Relaxed structures: Cs4TlBr5

Biaxial strain was applied to Cs4TlBr5 in the (001) plane. Positive strain is tensile. Indices refer to the conventional cell of the ordered crystal (I4). The atoms and the rest of the lattice relaxed, so that the only stress is the imposed one.

Cs4TlBr5 (I4), relaxed in LDA (SIESTA):
{"group": "I4", "cell": {"a": 10.805, "c": 6.867}, "sites": [["Br", "2a", 0, 0, 0.031], ["Br", "8c", 0.0958, 0.2848, 0.4997], ["Cs", "8c", 0.0956, 0.2998, 0.9999], ["Tl", "2a", 0, 0, 0.4979]]}

Cs4TlBr5 (I4), -0.5% biaxial strain in the (001) plane, relaxed in r2SCAN (our DFT code):
{"group": "I4", "cell": {"a": 11.284, "c": 7.264}, "sites": [["Br", "2a", 0, 0, 0.0569], ["Br", "8c", 0.095, 0.2863, 0.4973], ["Cs", "8c", 0.0963, 0.2987, 0.9973], ["Tl", "2a", 0, 0, 0.492]]}

Cs4TlBr5 (I4), -0.5% biaxial strain in the (001) plane, relaxed in PBEsol (our DFT code):
{"group": "I4", "cell": {"a": 11.09, "c": 7.144}, "sites": [["Br", "2a", 0, 0, 0.0542], ["Br", "8c", 0.0949, 0.2857, 0.4978], ["Cs", "8c", 0.0965, 0.2987, 0.9979], ["Tl", "2a", 0, 0, 0.4901]]}

Cs4TlBr5 (I4), -0.5% biaxial strain in the (001) plane, relaxed in LDA (SIESTA):
{"group": "I4", "cell": {"a": 10.75, "c": 6.877}, "sites": [["Br", "2a", 0, 0, 0.0348], ["Br", "8c", 0.0961, 0.2849, 0.4991], ["Cs", "8c", 0.0954, 0.2999, 0.9993], ["Tl", "2a", 0, 0, 0.4991]]}

Cs4TlBr5 (I4), +0.5% biaxial strain in the (001) plane, relaxed in r2SCAN (our DFT code):
{"group": "I4", "cell": {"a": 11.398, "c": 7.243}, "sites": [["Br", "2a", 0, 0, 0.0525], ["Br", "8c", 0.0947, 0.2862, 0.498], ["Cs", "8c", 0.0969, 0.2985, 0.9983], ["Tl", "2a", 0, 0, 0.4896]]}

Cs4TlBr5 (I4), +0.5% biaxial strain in the (001) plane, relaxed in PBEsol (our DFT code):
{"group": "I4", "cell": {"a": 11.202, "c": 7.122}, "sites": [["Br", "2a", 0, 0, 0.0504], ["Br", "8c", 0.0944, 0.2855, 0.4984], ["Cs", "8c", 0.0972, 0.2984, 0.9988], ["Tl", "2a", 0, 0, 0.4881]]}

Cs4TlBr5 (I4), +0.5% biaxial strain in the (001) plane, relaxed in LDA (SIESTA):
{"group": "I4", "cell": {"a": 10.858, "c": 6.857}, "sites": [["Br", "2a", 0, 0, 0.0271], ["Br", "8c", 0.0956, 0.2847, 0.5002], ["Cs", "8c", 0.0959, 0.2996, 0.0005], ["Tl", "2a", 0, 0, 0.4971]]}

Cs4TlBr5 (I4), +1% biaxial strain in the (001) plane, relaxed in r2SCAN (our DFT code):
{"group": "I4", "cell": {"a": 11.454, "c": 7.233}, "sites": [["Br", "2a", 0, 0, 0.0509], ["Br", "8c", 0.0945, 0.2862, 0.4983], ["Cs", "8c", 0.0972, 0.2984, 0.9986], ["Tl", "2a", 0, 0, 0.4887]]}

Cs4TlBr5 (I4), +1% biaxial strain in the (001) plane, relaxed in PBEsol (our DFT code):
{"group": "I4", "cell": {"a": 11.257, "c": 7.111}, "sites": [["Br", "2a", 0, 0, 0.0488], ["Br", "8c", 0.0941, 0.2855, 0.4987], ["Cs", "8c", 0.0975, 0.2983, 0.9991], ["Tl", "2a", 0, 0, 0.4873]]}

Cs4TlBr5 (I4), +1% biaxial strain in the (001) plane, relaxed in LDA (SIESTA):
{"group": "I4", "cell": {"a": 10.912, "c": 6.848}, "sites": [["Br", "2a", 0, 0, 0.0249], ["Br", "8c", 0.0953, 0.2846, 0.5006], ["Cs", "8c", 0.0962, 0.2994, 0.0009], ["Tl", "2a", 0, 0, 0.4968]]}

Cs4TlBr5 (I4), +1% biaxial strain in the (001) plane, other dimensions held, relaxed in r2SCAN (our DFT code):
{"group": "I4", "cell": {"a": 11.454, "c": 7.254}, "sites": [["Br", "2a", 0, 0, 0.0521], ["Br", "8c", 0.0945, 0.2863, 0.4982], ["Cs", "8c", 0.0973, 0.2984, 0.9985], ["Tl", "2a", 0, 0, 0.4881]]}

Cs4TlBr5 (I4), +1% biaxial strain in the (001) plane, other dimensions held, relaxed in PBEsol (our DFT code):
{"group": "I4", "cell": {"a": 11.257, "c": 7.132}, "sites": [["Br", "2a", 0, 0, 0.05], ["Br", "8c", 0.0941, 0.2856, 0.4986], ["Cs", "8c", 0.0976, 0.2983, 0.9991], ["Tl", "2a", 0, 0, 0.4867]]}

Cs4TlBr5 (I4), +1% biaxial strain in the (001) plane, other dimensions held, relaxed in LDA (SIESTA):
{"group": "I4", "cell": {"a": 10.912, "c": 6.867}, "sites": [["Br", "2a", 0, 0, 0.0278], ["Br", "8c", 0.0952, 0.2848, 0.5003], ["Cs", "8c", 0.0963, 0.2994, 0.0006], ["Tl", "2a", 0, 0, 0.4961]]}
